Crystal record: NbMoB4 (Immm)

NbMoB4 was modelled from NbB2 (P6/mmm) by replacing 50% of the Nb by Mo in an ordered pattern.

PBEsol: plane-wave DFT (Quantum ESPRESSO), gave the structure
PET-OMAD-S: machine-learned potential, relaxed for itself

Computing times, on virtual CPUs of a shared server
Method | k-points | One run
PBEsol (Quantum ESPRESSO) | 13×13×13 | 1.8 min on 6 CPUs
rSCAN (VASP) | 13×13×13 | not given
PET-OMAD-S | n/a | under 1 s on 1 CPU
One run is the wall time to compute the 6-atom cell from scratch, at fixed geometry with those k-points, plus any analysis of its bands, orbitals and charges, which differs between methods.

The plasma energy is the unscreened one, from the bands' slopes on the Fermi surface, which was sampled on a fine grid of its own, and not on the k-mesh. It is not the plasmon's energy, which is shifted by transitions between bands. Among metals that have been measured, Drude fits to optical data mostly come within 10% of such values for simple and noble metals. They are up to about 40% lower for transition metals and their compounds, and lower still for strongly correlated ones. The mean over directions is a root mean square. The product ρλ of resistivity and mean free path follows from the Fermi surface alone, which was sampled on a fine grid of its own, and not on the k-mesh. It assumes one mean free path λ for all electrons, and gives neither ρ nor λ by itself. The smaller it is, the less resistivity a thin film's or wire's surfaces add. As a guide to real films it is rough: among metals that have been measured, fits to resistivity against thickness match it for some, and are larger for most, at times tenfold. The mean over directions is a harmonic one.

The crystal is orthorhombic, Immm (No. 71), with a = 3.072 Å, b = 5.323 Å, c = 6.507 Å. Its sites are B 8l (0, 0.333, 0.250); Mo 2a (0, 0, 0); Nb 2c (0, 0, 1/2).

Method | Formation energy (eV/atom) | Volume per atom (Å³) | Drude plasma energy (mean over directions), in eV | Resistivity times mean free path, ρλ (mean over directions), in 10⁻¹⁶ Ω m²
PBEsol | −0.569 | 8.87 | 6.54 | 7.51
PET-OMAD-S | −0.555 | 8.85 | n/a | n/a

It has no band gap in PBEsol, and the states at the Fermi level are mainly Mo d and Nb d.

The measured lattice constant a is 3.0812 Å (Hire et al., 2023; one of 2 reports; on samples of about this composition whose sites are disordered), while PBEsol gives 3.072 Å for the parent's cell size.

At 0 K, PET-OMAD-S finds no imaginary vibration in a supercell of 48 atoms.